Tetragonal Ca2Ir2ZnSi from first principles

This crystal was built from Ca2Ir2GaSi (P4mm) by replacing Ga by Zn.

Method
We optimised the atoms and lattice with plane-wave r2SCAN in our DFT code, keeping the symmetry. For comparison we relaxed it with PBEsol (our DFT code), the machine-learned potential PET-MAD-S 1.6 and revTPSS (VASP).

Computing times, on virtual CPUs of a shared AMD EPYC server
Method | k-points | One run
r2SCAN (our DFT code) | 9×9×5 | 44 s on 1 CPU
PBEsol (our DFT code) | 9×9×5 | 44 s on 1 CPU
revTPSS (VASP) | 9×9×5 | not given
TM (VASP) | 9×9×5 | not given
HSE06 (our DFT code) | 9×9×5 | 72 s on 6 CPUs
PET-MAD-S 1.6 | n/a | under 1 s on 1 CPU
One run is the wall time to compute the 6-atom cell from scratch, at fixed geometry with those k-points, plus any analysis of its bands, orbitals and charges, which differs between methods.

Structure
{"space_group": "P4mm (No. 99)", "abc_angstrom": [4.233, 4.233, 6.887], "angles": [90, 90, 90], "sites": [["Si", "1b", 0.5, 0.5, 0.845], ["Ca", "1a", 0, 0, 0.9916], ["Ca", "1b", 0.5, 0.5, 0.3655], ["Zn", "1a", 0, 0, 0.4763], ["Ir", "2c", 0, 0.5, 0.6864]]}

Stability
At 0 K, PBEsol finds no imaginary vibration at the zone centre.

Properties
Property | r2SCAN | PBEsol | PET-MAD-S 1.6 | revTPSS
Formation energy (eV/atom) | −0.669 | −0.587 | −0.637 | −0.557
Volume per atom (Å³) | 20.57 | 20.10 | 20.88 | 20.19
Bulk modulus (GPa) | n/a | 65 | 48 | n/a
Shear modulus (GPa) | n/a | 43 | 37 | n/a
Debye temperature from elasticity (K) | n/a | 285 | 267 | n/a
Highest TO phonon at Γ (cm⁻¹) | n/a | 363 | 355 | n/a

It has no band gap in r2SCAN. It has none in HSE06 either.